Relaxed structures: Cd3HgTe4

In Cd3HgTe4, every Cd atom was replaced by Mg, Zn or Pb. Each began in the structure of Cd3HgTe4, and the atoms and the lattice relaxed within its symmetry.

Mg3HgTe4 (R3m), relaxed in PBE (VASP):
{"group": "R3m", "cell": {"a": 4.637, "c": 45.178}, "sites": [["Hg", "3a", 0, 0, 0.4996], ["Mg", "3a", 0, 0, 0.0002], ["Mg", "3a", 0, 0, 0.2511], ["Mg", "3a", 0, 0, 0.7497], ["Te", "3a", 0, 0, 0.1886], ["Te", "3a", 0, 0, 0.4359], ["Te", "3a", 0, 0, 0.6871], ["Te", "3a", 0, 0, 0.9377]]}

Zn3HgTe4 (R3m), relaxed in PBE (VASP):
{"group": "R3m", "cell": {"a": 4.45, "c": 43.749}, "sites": [["Hg", "3a", 0, 0, 0.5013], ["Te", "3a", 0, 0, 0.0611], ["Te", "3a", 0, 0, 0.3136], ["Te", "3a", 0, 0, 0.5663], ["Te", "3a", 0, 0, 0.8082], ["Zn", "3a", 0, 0, 0.2523], ["Zn", "3a", 0, 0, 0.7472], ["Zn", "3a", 0, 0, 0.9999]]}

Pb3HgTe4 (R3m), held on the lattice of Cd3HgTe4, relaxed in PBE (VASP):
{"group": "R3m", "cell": {"a": 4.689, "c": 45.878}, "sites": [["Hg", "3a", 0, 0, 0.4753], ["Pb", "3a", 0, 0, 0.0041], ["Pb", "3a", 0, 0, 0.2429], ["Pb", "3a", 0, 0, 0.7665], ["Te", "3a", 0, 0, 0.0694], ["Te", "3a", 0, 0, 0.3078], ["Te", "3a", 0, 0, 0.5476], ["Te", "3a", 0, 0, 0.8365]]}
